Relaxed structures from a DFT study of interstitial Ag in Ga2O3 (C2/m)

They can include metastable forms and reference structures, such as a clean host or a free molecule. Learned potentials proposed many of the starting structures, and made any amorphous part.

A periodic cell (AgGa32O48, charge +2, net moment 1 μB), relaxed in HSE06:
81
Lattice="7.5168 1.5199 -5.6385 -6.1282 7.5993 -0.0024 4.7396 7.5993 5.6432" pbc="T T T"
O 3.442 6.161 -5.268
Ga 5.226 3.076 -4.617
Ga 5.299 6.128 -4.6
O 0.976 7.457 -4.37
O 7.109 3.084 -4.348
Ga 1.739 9.055 -4.243
Ga 8.138 4.567 -4.029
Ga 2.084 6.033 -4.003
O 4.955 1.504 -3.487
O 4.901 4.619 -3.471
O 5.011 7.751 -3.43
Ag 3.749 9.893 -2.834
O 2.074 9.034 -2.305
O 2.575 3.035 -2.172
O 2.512 6.072 -2.227
O 8.726 7.559 -2.203
O 2.487 12.027 -2.245
Ga 5.346 4.601 -1.708
Ga -0.731 6.032 -1.716
Ga -0.76 9.089 -1.716
Ga 5.49 7.612 -1.645
O 0.277 4.539 -1.39
O 6.424 6.063 -1.414
O 0.2 7.563 -1.364
O 0.133 10.654 -1.397
Ga 5.766 10.723 -1.43
O 6.521 9.094 -1.326
O 6.526 12.322 -1.307
Ga 2.178 4.558 -1.054
Ga 8.328 6.051 -1.073
Ga 8.403 9.102 -1.057
Ga 2.167 1.537 -1.011
Ga 2.111 7.535 -1.038
Ga 1.937 10.674 -0.928
O 4.151 10.6 -0.462
O 4.068 4.593 -0.364
O -2.036 6.105 -0.365
O 4.061 7.642 -0.443
O 10.226 9.121 -0.385
O 4.058 13.617 -0.407
O -2.04 9.104 -0.333
O 2.042 6.069 0.33
O 8.149 7.573 0.348
O 2.023 9.156 0.296
O 2.02 12.153 0.327
O 2.05 3.019 0.409
O -4.163 7.66 0.427
O 8.142 10.658 0.354
Ga -1.961 7.585 0.892
Ga 3.933 6.103 1.021
Ga 3.945 9.123 0.977
Ga -2.128 10.725 1.001
Ga 3.931 12.146 1.011
Ga 3.831 15.142 1.024
O -0.217 10.696 1.324
O -0.314 4.596 1.379
O 5.835 6.121 1.355
O -0.154 7.604 1.357
O 5.84 9.125 1.373
O 5.832 12.115 1.356
Ga 0.762 6.059 1.672
Ga 6.835 7.622 1.684
Ga 0.74 9.169 1.678
Ga 6.843 10.623 1.704
Ga 0.714 12.226 1.678
O 3.537 7.625 2.138
O 3.556 10.627 2.14
O 3.6 4.589 2.193
O 3.512 13.627 2.174
O -2.091 9.226 2.269
O 1.212 12.231 3.43
O 1.155 9.154 3.45
O 1.167 15.231 3.467
Ga 4.01 7.635 3.905
Ga 4.017 10.638 3.925
Ga -2.1 12.226 3.967
O 5.012 9.134 4.237
O -1.108 13.742 4.249
Ga 0.893 10.715 4.581
Ga 0.793 13.71 4.594
O 2.702 10.684 5.259

A periodic cell (AgGa32O48, charge +1), relaxed in HSE06:
81
Lattice="7.5168 1.5199 -5.6385 -6.1282 7.5993 -0.0024 4.7396 7.5993 5.6432" pbc="T T T"
O 3.446 6.091 -5.248
Ga 5.352 3.064 -4.601
Ga 5.351 6.066 -4.575
O 7.251 3.052 -4.22
O 1.119 7.641 -4.245
Ga 8.254 4.554 -3.907
Ga 2.133 6.148 -3.92
Ga 2.119 9.145 -3.931
O 4.962 1.547 -3.451
O 4.973 4.557 -3.416
O 4.957 7.564 -3.425
O 2.621 6.15 -2.16
O 8.669 7.606 -2.172
O 2.605 9.144 -2.166
O 2.576 3.087 -2.14
O 2.601 12.16 -2.142
Ga 5.412 7.541 -1.664
Ga -0.692 9.152 -1.687
Ga 5.484 10.622 -1.658
Ga 5.452 4.55 -1.646
Ga -0.685 6.143 -1.634
O 0.313 7.653 -1.376
O 0.32 10.644 -1.363
O 0.402 4.704 -1.265
O 6.443 6.059 -1.342
O 6.334 9.05 -1.257
O 6.325 12.204 -1.291
Ga 2.288 1.53 -1.007
Ga 2.293 4.635 -1.003
Ga 8.344 6.077 -1.008
Ga 2.212 7.64 -0.999
Ga 8.243 9.064 -0.971
Ga 2.229 10.642 -0.994
O -2.031 6.055 -0.356
O 10.218 9.177 -0.394
O 4.125 4.599 -0.328
O 4.119 7.608 -0.32
O -1.997 9.132 -0.346
O 4.139 10.63 -0.316
O 4.096 13.718 -0.317
O 2.061 3.059 0.412
O 2.087 6.136 0.42
O -4.068 7.6 0.395
O 8.199 7.597 0.388
O 2.011 9.132 0.383
O 8.185 10.685 0.372
O 2.096 12.133 0.431
Ga 4.17 9.119 0.937
Ga 3.974 6.104 1.082
Ga -2.237 7.562 1.063
Ga -2.231 10.674 1.077
Ga 4.017 12.219 1.058
Ga 3.956 15.221 1.068
O -0.343 7.492 1.299
O -0.337 10.698 1.331
O -0.262 4.536 1.417
O 5.887 6.09 1.406
O 5.989 9.135 1.419
O 5.923 12.226 1.403
Ga 0.451 9.086 1.472
Ga 0.731 6.05 1.687
Ga 6.899 7.586 1.72
Ga 6.886 10.699 1.729
Ga 0.718 12.158 1.687
O 3.573 4.604 2.231
O 3.753 7.657 2.234
O -2.479 9.112 2.211
O 3.612 13.705 2.236
O 4.01 10.724 2.28
Ag 2.447 9.572 2.937
O 0.578 9.039 3.435
O 1.131 12.111 3.474
O 1.216 15.19 3.485
Ga 4.145 7.618 4.048
Ga -2.12 12.206 3.996
Ga 4.307 10.738 4.18
O -1.062 13.676 4.309
O 5.136 9.13 4.373
Ga 0.846 13.669 4.618
Ga 0.666 10.691 4.719
O 2.775 10.661 5.303

A periodic cell (AgGa32O48, net moment 1 μB), relaxed in HSE06:
81
Lattice="7.5168 1.5199 -5.6385 -6.1282 7.5993 -0.0024 4.7396 7.5993 5.6432" pbc="T T T"
O 3.424 6.116 -5.275
Ga 5.24 3.035 -4.617
Ga 5.27 6.111 -4.6
O 7.126 3.018 -4.352
O 1.026 7.516 -4.336
Ga 1.924 9.054 -4.066
Ga 2.08 6.05 -3.988
O 4.924 1.49 -3.481
O 4.944 4.578 -3.468
O 4.981 7.659 -3.446
Ag 3.668 10.631 -3.043
O 2.572 3.033 -2.187
O 2.54 6.072 -2.219
O 8.699 7.576 -2.217
O 2.314 9.074 -2.222
O 2.29 12.172 -2.231
Ga 5.407 4.579 -1.701
Ga -0.726 6.039 -1.702
Ga 5.395 7.613 -1.663
Ga -0.754 9.076 -1.716
Ga 5.674 10.655 -1.475
O 0.285 4.541 -1.39
O 6.373 6.098 -1.369
O 0.243 7.563 -1.435
O 0.184 10.618 -1.42
O 6.478 9.052 -1.297
O 6.48 12.254 -1.285
Ga 2.199 4.557 -1.06
Ga 8.289 6.09 -1.05
Ga 8.371 9.098 -1.063
Ga 2.183 1.524 -1.024
Ga 2.142 7.565 -1.032
Ga 2.014 10.622 -0.931
O 4.091 4.575 -0.378
O -2.052 6.086 -0.385
O 4.053 7.627 -0.376
O -2.041 9.112 -0.355
O 10.203 9.111 -0.391
O 4.116 10.633 -0.379
O 4.066 13.648 -0.403
O 2.064 6.044 0.332
O 2.04 12.168 0.329
O 2.026 3.028 0.382
O -4.115 7.616 0.38
O 8.153 7.578 0.353
O 1.993 9.126 0.356
O 8.136 10.642 0.358
Ga 3.942 6.093 1.029
Ga -2.066 7.556 0.967
Ga 3.893 9.122 1.032
Ga -2.063 10.707 0.965
Ga 3.93 12.14 1.009
Ga 3.871 15.155 1.023
O -0.176 7.531 1.239
O -0.17 10.744 1.244
O -0.347 4.612 1.322
O 5.842 6.116 1.379
O 5.814 9.135 1.386
O 5.826 12.135 1.389
Ga 0.533 3.061 1.557
Ga 0.763 6.042 1.652
Ga 6.823 7.636 1.667
Ga 0.6 9.134 1.674
Ga 6.828 10.631 1.695
Ga 0.759 12.238 1.678
O 3.621 4.547 2.186
O 3.551 7.6 2.182
O -1.817 9.141 2.204
O 3.54 10.638 2.181
O 3.532 13.635 2.174
O 1.097 9.13 3.434
O 1.185 12.2 3.445
O 1.163 15.224 3.441
Ga 4.027 7.614 3.948
Ga 4.022 10.635 3.944
Ga -2.094 12.189 3.968
O 5.02 9.127 4.243
O -1.103 13.706 4.25
Ga 0.857 10.677 4.588
Ga 0.799 13.708 4.592
O 2.691 10.649 5.257

A periodic cell (AgGa32O48, charge -1), relaxed in HSE06:
81
Lattice="7.5168 1.5199 -5.6385 -6.1282 7.5993 -0.0024 4.7396 7.5993 5.6432" pbc="T T T"
O 3.447 6.09 -5.274
Ga 5.274 3.002 -4.613
Ga 5.273 6.096 -4.594
O 7.166 2.949 -4.411
O 1.108 7.579 -4.27
Ga 2.1 6.069 -3.984
Ga 2.093 9.102 -3.997
O 4.951 1.474 -3.475
O 5.015 4.544 -3.459
O 4.944 7.621 -3.449
Ag 3.764 12.183 -2.483
O 7.779 4.536 -2.257
O 2.588 3.033 -2.226
O 2.575 6.08 -2.217
O 8.648 7.552 -2.218
O 2.497 9.124 -2.209
Ga 5.585 4.543 -1.712
Ga -0.699 6.029 -1.689
Ga 5.357 7.666 -1.678
Ga -0.776 9.027 -1.704
Ga 5.569 10.65 -1.61
O 0.323 4.537 -1.421
O 0.274 7.551 -1.404
O 6.464 9.1 -1.356
O 6.549 12.183 -1.309
O 6.28 6.183 -1.231
O 0.149 10.501 -1.233
Ga 2.255 4.552 -1.074
Ga 2.172 7.581 -1.055
Ga 8.366 9.097 -1.069
Ga 2.194 1.537 -1.045
Ga 8.172 6.125 -1
Ga 2.047 10.573 -1.003
O 4.147 4.548 -0.402
O -2.031 6.096 -0.38
O 4.052 7.641 -0.361
O -2.057 9.101 -0.364
O 10.218 9.085 -0.397
O 4.113 10.63 -0.361
O 4.136 13.687 -0.359
O 2.015 3.045 0.323
O 2.065 6.056 0.333
O 2.03 12.167 0.324
O -4.08 7.617 0.36
O 8.174 7.598 0.355
O 2.022 9.106 0.353
O 8.183 10.626 0.356
Ga -2.066 10.661 0.927
Ga 3.986 6.112 0.985
Ga -2.168 7.587 1.016
Ga 3.923 9.129 1.035
Ga 3.944 12.155 1.002
Ga 3.946 15.165 1.017
O -0.351 4.626 1.24
O -0.25 7.577 1.342
O 5.881 6.114 1.42
O 5.843 9.13 1.369
O -0.217 10.659 1.416
O 5.85 12.152 1.379
Ga 0.48 3.027 1.456
Ga 0.732 6.059 1.631
Ga 6.855 7.634 1.674
Ga 0.705 9.103 1.671
Ga 6.842 10.639 1.656
Ga 0.742 12.193 1.686
O 3.775 4.623 2.171
O 3.583 7.609 2.184
O -2.339 9.097 2.179
O 3.547 10.65 2.176
O 3.567 13.652 2.184
O 1.195 9.1 3.433
O 1.208 15.237 3.437
O 1.213 12.194 3.451
Ga 4.044 10.642 3.931
Ga 4.042 7.615 3.954
Ga -1.94 12.202 4.014
O 5.04 9.131 4.214
O -1.035 13.745 4.295
Ga 0.9 10.645 4.58
Ga 0.859 13.72 4.589
O 2.73 10.635 5.259

A periodic cell (AgGa32O48, charge +4, net moment 1 μB), relaxed in DD-RSH-CAM:
81
Lattice="7.5168 1.5199 -5.6385 -6.1282 7.5993 -0.0024 4.7396 7.5993 5.6432" pbc="T T T"
O 3.411 6.069 -5.272
Ga 5.335 3.063 -4.666
Ga 5.297 6.059 -4.574
O 7.24 3.052 -4.322
O 1.089 7.574 -4.291
Ga 8.112 4.617 -3.954
Ga 2.045 6.053 -4.003
Ga 1.982 9.105 -3.906
O 5.027 1.512 -3.565
O 5.049 4.513 -3.415
O 4.976 7.572 -3.435
Ga 3.967 1.509 -2.186
O 2.625 2.883 -2.207
O 2.525 6.029 -2.236
O 8.573 7.648 -2.241
O 2.582 9.112 -2.192
O 2.517 12.189 -2.225
Ga 5.51 10.655 -1.752
Ga 5.509 7.543 -1.702
Ga 5.446 4.484 -1.627
Ga -0.682 6.141 -1.635
O 0.307 4.578 -1.421
O 6.403 12.186 -1.368
O 6.419 6.016 -1.341
O 0.355 7.653 -1.291
O 6.381 9.108 -1.335
O 0.36 10.567 -1.292
Ga 8.324 6.102 -1.082
Ga 2.283 7.546 -1.138
Ga 2.295 10.687 -1.118
Ga 2.193 4.586 -1.022
Ga 8.285 9.098 -0.99
Ga 1.846 1.518 -0.741
O 4.045 4.526 -0.377
O -2.088 6.108 -0.4
O 4.142 7.572 -0.386
O -2.107 9.117 -0.354
O 10.197 9.106 -0.4
O 4.148 10.649 -0.397
O 4.082 13.691 -0.386
Ag -0.018 9.12 -0.011
O 8.168 7.567 0.346
O 2.08 9.123 0.333
O 1.962 3.069 0.368
O 2.059 6.115 0.359
O -4.172 7.591 0.377
O 8.163 10.654 0.387
O 2.064 12.132 0.379
Ga 4.256 9.123 0.724
Ga 3.91 6.054 1.003
Ga 3.893 12.209 1.027
Ga 3.952 15.164 0.981
Ga -2.318 7.554 1.096
Ga -2.306 10.693 1.117
O -0.315 4.625 1.323
O -0.381 7.673 1.272
O -0.377 10.587 1.27
O 5.796 6.063 1.403
O 5.927 9.091 1.41
O 5.779 12.118 1.42
Ga 0.658 6.156 1.609
Ga 6.845 7.523 1.625
Ga 6.83 10.66 1.64
Ga 0.658 12.101 1.615
O 3.58 4.61 2.217
O 3.477 7.758 2.189
O -2.607 9.128 2.172
Ga 2.135 9.132 2.167
O 3.474 10.502 2.205
O 3.618 13.7 2.224
O 1.097 12.14 3.399
O 1.24 15.338 3.417
O 1.076 9.129 3.548
Ga 4.012 7.58 3.985
Ga 3.998 10.717 3.999
Ga -2.07 12.187 3.982
O 4.915 9.149 4.214
O -1.064 13.722 4.203
Ga 0.763 10.676 4.642
Ga 0.822 13.632 4.596
O 2.676 10.673 5.279

A periodic cell (AgGa32O48, charge +3), relaxed in DD-RSH-CAM:
81
Lattice="7.5168 1.5199 -5.6385 -6.1282 7.5993 -0.0024 4.7396 7.5993 5.6432" pbc="T T T"
O 3.428 6.18 -5.214
Ga 5.259 3.116 -4.747
Ga 5.28 6.043 -4.626
O 7.087 2.958 -4.207
O 0.976 7.612 -4.228
Ga 2.035 6.145 -3.95
Ga 8.032 4.489 -3.917
O 5.021 1.489 -3.623
O 4.919 4.574 -3.463
Ga 3.616 9.209 -3.503
O 4.924 7.825 -3.405
Ga 0.753 9.054 -3.044
O 2.529 6.102 -2.177
O 8.597 7.535 -2.151
O 2.425 9.131 -2.179
O 2.515 2.988 -2.109
O 2.337 12.061 -2.142
Ga -0.597 6.103 -1.773
Ag -1.632 9.145 -1.829
Ga 5.365 4.475 -1.692
Ga 5.457 7.578 -1.576
O 0.081 10.403 -1.566
O 0.335 7.663 -1.536
Ga 5.467 10.659 -1.503
O 0.303 4.563 -1.371
O 6.329 6.011 -1.372
O 6.406 9.109 -1.318
O 6.401 12.195 -1.334
Ga 2.202 4.57 -1.03
Ga 8.236 6.026 -1.027
Ga 8.295 9.106 -1.049
Ga 2.149 7.519 -0.902
Ga 2.12 10.655 -0.871
Ga 1.918 1.556 -0.811
O -1.949 6.074 -0.412
O 4.06 7.616 -0.352
O 10.132 9.099 -0.411
O 4.038 13.611 -0.411
O 4.063 4.506 -0.339
O 4.055 10.631 -0.311
O -2.123 9.144 -0.026
O -4.075 7.588 0.336
O 2.054 6.037 0.391
O 8.124 7.559 0.37
O 2.02 9.133 0.363
O 8.124 10.671 0.386
O 1.955 12.124 0.396
O 1.93 3.011 0.484
Ga -1.79 7.488 0.777
Ga 3.879 15.062 0.872
Ga 3.954 6.101 1.075
Ga 3.939 9.121 1.087
Ga -2.248 10.699 1.13
Ga 3.917 12.129 1.062
O -0.368 4.566 1.419
O 5.843 6.142 1.446
O -0.109 7.57 1.39
O 5.84 9.147 1.431
O -0.324 10.653 1.427
O 5.832 12.187 1.415
Ga 0.768 5.985 1.716
Ga 6.846 7.651 1.714
Ga 0.728 9.174 1.697
Ga 6.808 10.677 1.722
Ga 0.646 12.193 1.725
O 3.587 4.593 2.234
O 3.564 7.606 2.202
O 3.556 10.639 2.208
O 3.53 13.643 2.162
O -2.681 9.067 2.385
O 1.096 9.139 3.472
O 1.088 12.216 3.497
O 1.31 15.402 3.509
Ga 3.975 7.598 3.985
Ga 3.995 10.694 3.963
Ga -2.082 12.192 3.997
O 4.897 9.141 4.3
O -1.108 13.724 4.272
Ga 0.765 10.662 4.591
Ga 0.774 13.698 4.675
O 2.651 10.688 5.255

A periodic cell (AgGa32O48, charge +2, net moment 1 μB), relaxed in DD-RSH-CAM:
81
Lattice="7.5168 1.5199 -5.6385 -6.1282 7.5993 -0.0024 4.7396 7.5993 5.6432" pbc="T T T"
O 3.448 6.159 -5.26
Ga 5.234 3.077 -4.625
Ga 5.306 6.128 -4.606
O 7.115 3.084 -4.354
O 0.982 7.463 -4.375
Ga 1.732 9.057 -4.227
Ga 8.132 4.568 -4.027
Ga 2.077 6.036 -4.007
O 4.999 1.505 -3.489
O 4.942 4.617 -3.474
O 5.044 7.749 -3.435
Ag 3.749 9.893 -2.833
O 2.079 9.041 -2.299
O 2.535 3.037 -2.168
O 2.472 6.072 -2.225
O 8.685 7.561 -2.201
O 2.454 12.029 -2.24
Ga 5.352 4.598 -1.704
Ga -0.726 6.036 -1.713
Ga -0.753 9.091 -1.712
Ga 5.495 7.611 -1.646
O 0.269 4.542 -1.382
O 6.417 6.062 -1.405
O 0.199 7.566 -1.359
O 0.131 10.653 -1.385
Ga 5.773 10.721 -1.445
O 6.515 9.094 -1.321
O 6.52 12.317 -1.302
Ga 8.322 6.051 -1.068
Ga 2.16 1.538 -1.004
Ga 2.171 4.561 -1.049
Ga 2.108 7.537 -1.034
Ga 8.394 9.101 -1.049
Ga 1.935 10.676 -0.925
O 4.058 7.642 -0.453
O 4.154 10.595 -0.485
O 4.061 4.59 -0.373
O -2.044 6.109 -0.373
O 10.218 9.122 -0.399
O 4.052 13.619 -0.416
O -2.046 9.099 -0.339
O 2.049 6.071 0.339
O 2.028 9.161 0.302
O 2.027 12.149 0.335
O 2.053 3.019 0.419
O 8.157 7.574 0.362
O 8.15 10.657 0.368
O -4.165 7.665 0.45
Ga -1.96 7.582 0.889
Ga 3.94 6.099 1.016
Ga 3.952 9.122 0.969
Ga -2.125 10.723 0.997
Ga 3.938 12.148 1.006
Ga 3.84 15.143 1.018
O 5.843 6.118 1.348
O -0.153 7.606 1.345
O -0.215 10.693 1.319
O 5.839 12.118 1.345
O -0.307 4.597 1.369
O 5.848 9.125 1.363
Ga 0.756 6.062 1.669
Ga 6.828 7.62 1.683
Ga 0.733 9.167 1.674
Ga 6.836 10.625 1.703
Ga 0.709 12.223 1.675
O 3.578 7.624 2.134
O 3.596 10.627 2.133
O 3.64 4.588 2.191
O 3.55 13.629 2.171
O -2.096 9.219 2.262
O 1.174 12.229 3.433
O 1.111 9.153 3.453
O 1.128 15.231 3.473
Ga 4.017 7.634 3.906
Ga 4.024 10.639 3.925
Ga -2.093 12.223 3.97
O 5.004 9.134 4.245
O -1.115 13.74 4.26
Ga 0.885 10.715 4.587
Ga 0.787 13.709 4.599
O 2.694 10.684 5.246

A periodic cell (AgGa32O48, charge +1), relaxed in DD-RSH-CAM:
81
Lattice="7.5168 1.5199 -5.6385 -6.1282 7.5993 -0.0024 4.7396 7.5993 5.6432" pbc="T T T"
O 3.453 6.088 -5.24
Ga 5.359 3.064 -4.609
Ga 5.358 6.066 -4.582
O 1.127 7.639 -4.252
O 7.259 3.052 -4.23
Ga 8.247 4.555 -3.909
Ga 2.128 6.145 -3.921
Ga 2.113 9.144 -3.931
O 5.003 1.547 -3.456
O 5.012 4.556 -3.422
O 4.996 7.565 -3.428
O 2.582 6.15 -2.155
O 8.629 7.606 -2.17
O 2.564 9.144 -2.16
O 2.534 3.087 -2.137
O 2.56 12.161 -2.138
Ga 5.416 7.545 -1.661
Ga -0.685 9.151 -1.686
Ga 5.496 10.623 -1.657
Ga 5.457 4.553 -1.645
Ga -0.677 6.14 -1.63
O 0.306 7.652 -1.364
O 0.31 10.646 -1.355
O 0.394 4.698 -1.261
O 6.435 6.062 -1.334
O 6.333 9.052 -1.253
O 6.324 12.204 -1.281
Ga 2.279 1.53 -1
Ga 2.284 4.635 -0.997
Ga 8.336 6.079 -1.003
Ga 2.205 7.641 -0.991
Ga 8.238 9.065 -0.968
Ga 2.222 10.642 -0.986
O -2.037 6.057 -0.366
O -2.005 9.133 -0.361
O 10.216 9.177 -0.407
O 4.116 4.6 -0.341
O 4.112 7.613 -0.327
O 4.135 10.625 -0.325
O 4.089 13.716 -0.326
O 2.07 3.058 0.426
O 2.092 6.134 0.429
O -4.06 7.6 0.408
O 8.207 7.602 0.396
O 2.006 9.133 0.398
O 8.19 10.689 0.38
O 2.1 12.136 0.44
Ga 4.173 9.121 0.933
Ga 3.979 6.106 1.077
Ga -2.229 7.563 1.056
Ga -2.222 10.676 1.069
Ga 4.021 12.217 1.055
Ga 3.963 15.219 1.063
O -0.337 7.499 1.296
O -0.331 10.697 1.326
O -0.256 4.537 1.407
O 5.894 6.092 1.399
O 5.992 9.136 1.406
O 5.929 12.224 1.395
Ga 0.447 9.089 1.491
Ga 0.722 6.053 1.683
Ga 6.894 7.589 1.716
Ga 6.878 10.697 1.727
Ga 0.712 12.159 1.685
O 3.614 4.604 2.229
O 3.782 7.66 2.232
O -2.435 9.113 2.206
O 3.652 13.706 2.234
O 4.01 10.72 2.27
Ag 2.465 9.544 2.943
O 0.575 9.047 3.445
O 1.096 12.108 3.477
O 1.173 15.191 3.488
Ga 4.155 7.616 4.047
Ga -2.114 12.202 4.001
Ga 4.307 10.736 4.162
O -1.067 13.674 4.317
O 5.129 9.132 4.374
Ga 0.841 13.668 4.623
Ga 0.661 10.692 4.726
O 2.775 10.658 5.288

A periodic cell (AgGa32O48, charge -1), relaxed in DD-RSH-CAM:
81
Lattice="7.5168 1.5199 -5.6385 -6.1282 7.5993 -0.0024 4.7396 7.5993 5.6432" pbc="T T T"
O 3.454 6.09 -5.258
Ga 5.279 2.995 -4.62
Ga 5.278 6.097 -4.599
O 7.167 2.95 -4.403
O 1.117 7.579 -4.279
Ga 2.097 6.07 -3.981
Ga 2.086 9.102 -3.995
O 4.985 1.464 -3.483
O 5.053 4.541 -3.469
O 4.984 7.623 -3.453
Ag 3.784 12.187 -2.493
O 2.546 3.036 -2.223
O 7.802 4.534 -2.237
O 2.53 6.076 -2.207
O 8.605 7.547 -2.213
O 2.456 9.122 -2.202
Ga 5.586 4.54 -1.718
Ga -0.697 6.032 -1.685
Ga 5.359 7.663 -1.677
Ga -0.775 9.025 -1.707
Ga 5.577 10.644 -1.614
O 0.309 4.54 -1.408
O 0.266 7.553 -1.391
O 6.456 9.095 -1.342
O 0.146 10.504 -1.254
O 6.542 12.182 -1.309
O 6.272 6.176 -1.249
Ga 2.242 4.547 -1.062
Ga 8.358 9.094 -1.066
Ga 2.185 1.545 -1.036
Ga 8.151 6.126 -0.985
Ga 2.166 7.577 -1.048
Ga 2.031 10.567 -0.992
O 4.137 4.543 -0.41
O -2.042 6.1 -0.387
O 4.047 7.637 -0.371
O -2.064 9.105 -0.377
O 10.21 9.085 -0.412
O 4.114 10.635 -0.368
O 4.138 13.688 -0.363
O 2.01 3.044 0.331
O 2.07 6.061 0.348
O 2.035 12.169 0.335
O -4.074 7.615 0.374
O 8.178 7.589 0.362
O 2.028 9.116 0.362
O 8.193 10.62 0.367
Ga -2.054 10.666 0.917
Ga 3.991 6.113 0.987
Ga -2.161 7.592 1.013
Ga 3.936 9.136 1.024
Ga 3.953 12.155 1
Ga 3.955 15.155 1.008
O -0.349 4.619 1.242
O -0.242 7.576 1.331
O 5.894 6.119 1.392
O 5.854 9.132 1.362
O -0.204 10.659 1.389
O 5.86 12.154 1.367
Ga 0.473 3.024 1.477
Ga 0.721 6.056 1.632
Ga 6.852 7.636 1.677
Ga 0.701 9.101 1.668
Ga 6.839 10.642 1.653
Ga 0.733 12.196 1.686
O 3.816 4.625 2.171
O 3.626 7.617 2.177
O -2.302 9.099 2.173
O 3.592 10.651 2.173
O 3.605 13.652 2.184
O 1.148 9.098 3.435
O 1.165 15.241 3.445
O 1.162 12.198 3.455
Ga 4.049 10.643 3.935
Ga 4.047 7.619 3.952
Ga -1.929 12.208 4.018
O 5.03 9.132 4.232
O -1.039 13.752 4.298
Ga 0.892 10.646 4.583
Ga 0.851 13.726 4.598
O 2.714 10.634 5.24

A periodic cell (AgGa32O48, net moment 1 μB), relaxed in DD-RSH-CAM:
81
Lattice="7.5168 1.5199 -5.6385 -6.1282 7.5993 -0.0024 4.7396 7.5993 5.6432" pbc="T T T"
O 3.433 6.119 -5.26
Ga 5.247 3.034 -4.619
Ga 5.275 6.12 -4.6
O 7.131 3.021 -4.349
O 1.028 7.504 -4.343
Ga 8.04 4.59 -4.08
Ga 1.907 9.047 -4.079
Ga 2.076 6.044 -3.987
O 4.974 1.482 -3.484
O 4.988 4.584 -3.472
O 5.02 7.667 -3.452
Ag 3.634 10.615 -3.022
O 2.525 3.032 -2.18
O 2.502 6.062 -2.211
O 8.66 7.575 -2.213
O 2.263 9.065 -2.228
O 2.257 12.176 -2.232
Ga 5.405 4.58 -1.698
Ga -0.722 6.038 -1.702
Ga 5.413 7.617 -1.668
Ga -0.747 9.073 -1.711
Ga 5.684 10.66 -1.501
O 0.275 4.539 -1.385
O 6.366 6.096 -1.364
O 0.234 7.559 -1.405
O 0.169 10.619 -1.396
O 6.478 9.061 -1.296
O 6.482 12.257 -1.291
Ga 8.369 9.096 -1.061
Ga 2.168 1.525 -1.015
Ga 2.184 4.55 -1.046
Ga 8.283 6.086 -1.05
Ga 2.143 7.562 -1.04
Ga 1.992 10.622 -0.915
O 4.085 4.56 -0.384
O -2.054 6.105 -0.389
O 4.052 7.622 -0.397
O -2.049 9.111 -0.366
O 10.196 9.109 -0.405
O 4.129 10.637 -0.394
O 4.06 13.645 -0.417
O 2.065 6.052 0.344
O 2.044 12.155 0.341
O 2.025 3.023 0.396
O -4.12 7.616 0.385
O 8.163 7.571 0.361
O 2.013 9.136 0.36
O 8.155 10.643 0.375
Ga 3.947 6.093 1.024
Ga -2.052 7.569 0.957
Ga 3.921 9.123 1.011
Ga -2.054 10.703 0.963
Ga 3.946 12.131 0.997
Ga 3.876 15.144 1.017
O -0.341 4.62 1.305
O -0.169 7.556 1.268
O -0.166 10.729 1.273
O 5.849 6.113 1.363
O 5.832 9.13 1.373
O 5.84 12.13 1.373
Ga 0.751 6.052 1.651
Ga 6.821 7.629 1.666
Ga 0.638 9.138 1.674
Ga 6.829 10.627 1.691
Ga 0.751 12.235 1.68
O 3.658 4.551 2.18
O 3.594 7.605 2.168
O -1.866 9.146 2.198
O 3.588 10.631 2.169
O 3.573 13.627 2.168
O 1.07 9.136 3.445
O 1.123 15.225 3.444
O 1.153 12.214 3.451
Ga 4.027 7.616 3.944
Ga 4.023 10.634 3.943
Ga -2.086 12.19 3.966
O 5.007 9.126 4.254
O -1.112 13.711 4.256
Ga 0.856 10.687 4.592
Ga 0.79 13.718 4.602
O 2.683 10.654 5.245

A periodic cell (AgGa32O48, charge +5), relaxed in HSE06:
81
Lattice="7.5168 1.5199 -5.6385 -6.1282 7.5993 -0.0024 4.7396 7.5993 5.6432" pbc="T T T"
O 3.422 6.08 -5.269
Ga 5.364 3.064 -4.65
Ga 5.31 6.051 -4.552
O 7.268 3.062 -4.316
O 1.114 7.577 -4.257
Ga 2.069 6.051 -3.991
Ga 8.142 4.625 -3.941
Ga 2.012 9.113 -3.89
O 5.074 1.517 -3.534
O 5.027 4.507 -3.392
O 4.949 7.56 -3.402
Ga 4.01 1.513 -2.163
O 2.664 2.881 -2.154
O 2.581 6.02 -2.225
O 8.632 7.654 -2.226
O 2.626 9.117 -2.174
O 2.581 12.2 -2.217
Ga 5.518 7.536 -1.676
Ga 5.52 10.647 -1.73
Ga 5.444 4.494 -1.611
Ga -0.684 6.133 -1.615
O 0.327 4.58 -1.412
O 6.418 12.183 -1.362
O 6.441 6.012 -1.326
O 0.362 7.675 -1.295
O 6.392 9.099 -1.301
O 0.368 10.555 -1.298
Ga 8.349 6.11 -1.065
Ga 2.321 7.539 -1.147
Ga 2.329 10.702 -1.121
Ga 2.213 4.582 -1.003
Ga 8.296 9.097 -0.968
Ga 1.791 1.516 -0.765
O -2.061 6.121 -0.356
O 10.213 9.099 -0.377
O 4.155 10.617 -0.364
O 4.109 13.68 -0.351
O 4.074 4.527 -0.332
O 4.147 7.6 -0.349
O -1.89 9.124 -0.322
Ag 0.016 9.12 0.011
O 1.912 9.116 0.342
O 1.996 3.041 0.37
O 2.068 6.113 0.353
O -4.141 7.623 0.382
O 8.19 7.56 0.363
O 8.187 10.661 0.403
O 2.076 12.12 0.374
Ga 4.354 9.125 0.787
Ga 3.929 6.058 1.024
Ga 3.909 12.217 1.046
Ga 3.978 15.17 1.002
Ga -2.316 7.537 1.14
Ga -2.308 10.702 1.166
O -0.299 4.63 1.347
O -0.355 7.687 1.316
O -0.349 10.564 1.314
O 5.816 6.06 1.433
O 5.793 12.114 1.449
O 6.003 9.088 1.48
Ga 0.699 6.148 1.632
Ga 0.698 12.106 1.634
Ga 6.897 7.5 1.669
Ga 6.881 10.68 1.682
O 3.561 4.621 2.247
O 3.479 7.76 2.175
O -2.611 9.123 2.192
Ga 2.134 9.128 2.185
O 3.473 10.495 2.19
O 3.593 13.706 2.251
O 1.16 12.134 3.411
O 1.282 15.344 3.472
O 1.069 9.124 3.556
Ga 4.002 7.561 3.982
Ga 3.986 10.74 3.996
Ga -2.055 12.189 4.01
O 4.881 9.152 4.185
O -1.039 13.726 4.213
Ga 0.846 13.623 4.616
Ga 0.776 10.67 4.661
O 2.693 10.68 5.302
